Relaxed structures: W4Se7Te

One point defect at a time was put into W4Se7Te: Te-on-Se antisite (site 2 of 7); Se vacancy (site 7 of 7); W vacancy (site 1 of 4). The perfect cell has 36 atoms. Its lattice was held, and the atoms relaxed.

A neutral Te-on-Se antisite (site 2 of 7) in W4Se7Te (P3m1), 36-atom cell, relaxed in PBE+D3(BJ) (VASP):
{"group": "P31m", "cell": {"a": 5.727, "c": 25.824}, "sites": [["Se", "1a", 0, 0, 0.0598], ["Se", "1a", 0, 0, 0.5549], ["Se", "2b", "1/3", "2/3", 0.058], ["Se", "2b", "1/3", "2/3", 0.1886], ["Se", "2b", "1/3", "2/3", 0.5549], ["Se", "3c", 0, 0.665, 0.3099], ["Se", "3c", 0, 0.6666, 0.8133], ["Se", "3c", 0, 0.6669, 0.9431], ["Se", "3c", 0, 0.6672, 0.4397], ["Te", "1a", 0, 0, 0.1966], ["Te", "1a", 0, 0, 0.6936], ["Te", "2b", "1/3", "2/3", 0.6936], ["W", "1a", 0, 0, 0.3744], ["W", "1a", 0, 0, 0.8782], ["W", "2b", "1/3", "2/3", 0.3749], ["W", "2b", "1/3", "2/3", 0.8782], ["W", "3c", 0, 0.6616, 0.1233], ["W", "3c", 0, 0.6666, 0.6193]]}

A neutral Se vacancy (site 7 of 7) in W4Se7Te (P3m1), 36-atom cell, relaxed in PBE+D3(BJ) (VASP):
{"group": "P31m", "cell": {"a": 5.727, "c": 25.824}, "sites": [["Se", "1a", 0, 0, 0.0614], ["Se", "1a", 0, 0, 0.1912], ["Se", "2b", "1/3", "2/3", 0.0613], ["Se", "2b", "1/3", "2/3", 0.1912], ["Se", "2b", "1/3", "2/3", 0.5546], ["Se", "3c", 0, 0.666, 0.8141], ["Se", "3c", 0, 0.6665, 0.3085], ["Se", "3c", 0, 0.6669, 0.9441], ["Se", "3c", 0, 0.6674, 0.4384], ["Te", "1a", 0, 0, 0.6961], ["Te", "2b", "1/3", "2/3", 0.6891], ["W", "1a", 0, 0, 0.3733], ["W", "1a", 0, 0, 0.879], ["W", "2b", "1/3", "2/3", 0.3734], ["W", "2b", "1/3", "2/3", 0.8791], ["W", "3c", 0, "2/3", 0.1263], ["W", "3c", 0, 0.6903, 0.6177]]}
